Relaxed structures: HfTa2WC4

The amount of V in HfTa2WC4 was varied, by putting it in place of one Hf atom (site 1 of 2) in cells of 48 and 32 atoms. In each cell the atoms and the lattice relaxed.

V substituting for Hf (site 1 of 2) in HfTa2WC4 (R3m), 16.7% V, relaxed in r2SCAN:
48
Lattice="-4.7333 -2.7328 0.0005 4.7336 -2.7332 -0.0002 1.5762 0.91 20.606" pbc="T T T"
Ta -1.578 -2.774 0
Ta -4.699 -2.713 0.001
Ta 1.542 -2.713 0
C 3.155 -1.857 1.27
C -3.124 -1.804 1.27
C -0.031 -1.805 1.27
V -1.577 -0.911 2.301
Hf -0.001 -3.644 2.65
Hf 1.577 -0.912 2.65
C 1.617 -2.756 3.911
C -1.578 -2.688 3.911
C -0.038 -0.022 3.911
W -3.013 -1.739 5.147
W 3.157 -1.982 5.15
W -0.138 -1.741 5.15
C 0 -3.643 6.367
C 1.579 -0.911 6.367
C -1.579 -0.912 6.471
Hf -1.577 -2.733 7.74
Hf 1.578 -2.732 7.74
Hf 0.002 0.001 7.723
C -3.159 -1.824 9.129
C 0.001 -1.823 9.125
C 3.155 -1.821 9.125
W -0.007 -3.669 10.375
W -1.558 -0.9 10.377
W 1.553 -0.905 10.375
C -1.579 -2.733 11.59
C 1.577 -2.735 11.589
C -0.001 -0.001 11.607
Ta -3.15 -1.819 12.835
Ta 0.001 -1.829 12.836
Ta 3.15 -1.818 12.835
C -0.001 -3.644 14.141
C -1.58 -0.912 14.139
C 1.577 -0.912 14.14
Ta -0.001 -0.001 15.444
Ta -1.58 -2.735 15.459
Ta 1.575 -2.734 15.459
C -3.16 -1.825 16.729
C -0.002 -1.818 16.729
C 3.158 -1.826 16.729
Ta -0.001 -3.641 18.001
Ta -1.581 -0.913 18.001
Ta 1.58 -0.913 18.001
C -1.579 -2.733 19.284
C 1.577 -2.734 19.284
C -0.002 -0.001 19.303

V substituting for Hf (site 1 of 2) in HfTa2WC4 (R3m), 16.7% V, relaxed in PBEsol:
48
Lattice="-4.7055 -2.7167 0.0002 4.7056 -2.7168 -0.0001 1.5678 0.9052 20.4958" pbc="T T T"
Ta -4.679 -2.701 0
Ta -1.568 -2.748 0.001
Ta 1.541 -2.701 0.001
C 3.137 -1.85 1.272
C -3.103 -1.791 1.273
C -0.034 -1.792 1.272
V -1.568 -0.905 2.334
Hf -0.001 -3.623 2.623
Hf 1.568 -0.906 2.623
C -1.568 -2.663 3.887
C 1.615 -2.743 3.887
C -0.046 -0.026 3.886
W 3.139 -1.923 5.124
W -3.038 -1.754 5.122
W -0.095 -1.754 5.124
C 0 -3.622 6.325
C 1.569 -0.906 6.325
C -1.57 -0.906 6.4
Hf -1.569 -2.716 7.695
Hf 1.569 -2.717 7.695
Hf 0 0 7.685
C -3.138 -1.812 9.073
C 0.001 -1.813 9.072
C 3.136 -1.809 9.071
W -0.003 -3.64 10.31
W -1.554 -0.897 10.308
W 1.552 -0.9 10.309
C -1.569 -2.716 11.52
C 1.569 -2.718 11.52
C -0.001 -0.001 11.534
Ta -3.134 -1.809 12.775
Ta 0 -1.816 12.776
Ta 3.133 -1.808 12.776
C 0 -3.622 14.066
C -1.57 -0.906 14.066
C 1.568 -0.906 14.066
Ta -1.57 -2.718 15.372
Ta 1.567 -2.717 15.372
Ta 0 0 15.361
C -3.139 -1.813 16.643
C -0.001 -1.809 16.643
C 3.139 -1.813 16.642
Ta -0.001 -3.62 17.914
Ta -1.571 -0.907 17.913
Ta 1.57 -0.907 17.914
C -1.569 -2.717 19.189
C 1.568 -2.717 19.189
C -0.001 -0.001 19.21

V substituting for Hf (site 1 of 2) in HfTa2WC4 (R3m), 25% V, relaxed in r2SCAN:
32
Lattice="3.1467 0 0 -1.5734 -2.7252 0 -1.5734 0.9084 -41.0314" pbc="T T T"
C -1.573 -0.908 -39.828
Hf 0 0 -38.445
C 0 -1.817 -37.084
W -1.573 -0.908 -35.856
C 0 0 -34.612
Hf 0 -1.817 -33.249
C -1.573 -0.908 -31.872
W 0 0 -30.649
C 0 -1.817 -29.391
Ta -1.573 -0.908 -28.097
C 0 0 -26.826
Ta 0 -1.817 -25.533
C -1.573 -0.908 -24.231
Ta 0 0 -22.932
C 0 -1.817 -21.646
Ta 1.573 -0.908 -20.362
C 0 0 -19.099
V 0 -1.817 -17.855
C 1.573 -0.908 -16.799
W 0 0 -15.595
C 0 -1.817 -14.331
Hf 1.573 -0.908 -12.941
C 0 0 -11.592
W 0 -1.817 -10.367
C 1.573 -0.908 -9.109
Ta 0 0 -7.815
C 0 -1.817 -6.545
Ta 1.573 -0.908 -5.254
C 0 0 -3.952
Ta 0 -1.817 -2.644
C 1.573 -0.908 -1.377
Ta 0 0 -0.098

V substituting for Hf (site 1 of 2) in HfTa2WC4 (R3m), 25% V, relaxed in PBEsol:
32
Lattice="3.1292 0 0 -1.5646 -2.71 0 -1.5646 0.9033 -40.8207" pbc="T T T"
C -1.565 -0.903 -39.622
Hf 0 0 -38.25
C 0 -1.807 -36.89
W -1.565 -0.903 -35.668
C 0 0 -34.434
Hf 0 -1.807 -33.075
C -1.565 -0.903 -31.704
W 0 0 -30.488
C 0 -1.807 -29.24
Ta -1.565 -0.903 -27.947
C 0 0 -26.681
Ta 0 -1.807 -25.396
C -1.565 -0.903 -24.1
Ta 0 0 -22.81
C 0 -1.807 -21.527
Ta 1.565 -0.903 -20.249
C 0 0 -18.983
V 0 -1.807 -17.792
C 1.565 -0.903 -16.72
W 0 0 -15.513
C 0 -1.807 -14.268
Hf 1.565 -0.903 -12.886
C 0 0 -11.535
W 0 -1.807 -10.317
C 1.565 -0.903 -9.071
Ta 0 0 -7.78
C 0 -1.807 -6.513
Ta 1.565 -0.903 -5.228
C 0 0 -3.934
Ta 0 -1.807 -2.635
C 1.565 -0.903 -1.37
Ta 0 0 -0.093
